Relaxed structures: InTe

Biaxial strain was applied to InTe in the (0001) plane. Positive strain is tensile. The atoms and the rest of the lattice relaxed, so that the only stress is the imposed one.

InTe (P63/mmc), relaxed in PBEsol+D3(BJ) (SIESTA):
{"group": "P6_3/mmc", "cell": {"a": 4.24, "c": 17.051}, "sites": [["In", "4f", "1/3", "2/3", 0.1693], ["Te", "4f", "1/3", "2/3", 0.5857]]}

InTe (P63/mmc), -1.2% biaxial strain in the (0001) plane, relaxed in PBE+D3(BJ) (Quantum ESPRESSO):
{"group": "P6_3/mmc", "cell": {"a": 4.26, "c": 17.656}, "sites": [["In", "4f", "1/3", "2/3", 0.1712], ["Te", "4f", "1/3", "2/3", 0.5899]]}

InTe (P63/mmc), -1.2% biaxial strain in the (0001) plane, relaxed in PBEsol+D3(BJ) (SIESTA):
{"group": "P6_3/mmc", "cell": {"a": 4.191, "c": 17.18}, "sites": [["In", "4f", "1/3", "2/3", 0.17], ["Te", "4f", "1/3", "2/3", 0.5854]]}

InTe (P63/mmc), -2.4% biaxial strain in the (0001) plane, relaxed in PBE+D3(BJ) (Quantum ESPRESSO):
{"group": "P6_3/mmc", "cell": {"a": 4.209, "c": 17.774}, "sites": [["In", "4f", "1/3", "2/3", 0.1719], ["Te", "4f", "1/3", "2/3", 0.5895]]}

InTe (P63/mmc), -2.4% biaxial strain in the (0001) plane, relaxed in PBEsol+D3(BJ) (SIESTA):
{"group": "P6_3/mmc", "cell": {"a": 4.14, "c": 17.303}, "sites": [["In", "4f", "1/3", "2/3", 0.1707], ["Te", "4f", "1/3", "2/3", 0.585]]}

InTe (P63/mmc), -3.6% biaxial strain in the (0001) plane, relaxed in PBE+D3(BJ) (Quantum ESPRESSO):
{"group": "P6_3/mmc", "cell": {"a": 4.157, "c": 17.895}, "sites": [["In", "4f", "1/3", "2/3", 0.1725], ["Te", "4f", "1/3", "2/3", 0.5891]]}

InTe (P63/mmc), -3.6% biaxial strain in the (0001) plane, relaxed in PBEsol+D3(BJ) (SIESTA):
{"group": "P6_3/mmc", "cell": {"a": 4.089, "c": 17.423}, "sites": [["In", "4f", "1/3", "2/3", 0.1713], ["Te", "4f", "1/3", "2/3", 0.5846]]}

InTe (P63/mmc), -3.6% biaxial strain in the (0001) plane, other dimensions held, relaxed in PBE+D3(BJ) (Quantum ESPRESSO):
{"group": "P6_3/mmc", "cell": {"a": 4.157, "c": 17.538}, "sites": [["In", "4f", "1/3", "2/3", 0.1714], ["Te", "4f", "1/3", "2/3", 0.5868]]}

InTe (P63/mmc), -3.6% biaxial strain in the (0001) plane, other dimensions held, relaxed in PBEsol+D3(BJ) (SIESTA):
{"group": "P6_3/mmc", "cell": {"a": 4.089, "c": 17.05}, "sites": [["In", "4f", "1/3", "2/3", 0.1703], ["Te", "4f", "1/3", "2/3", 0.5827]]}
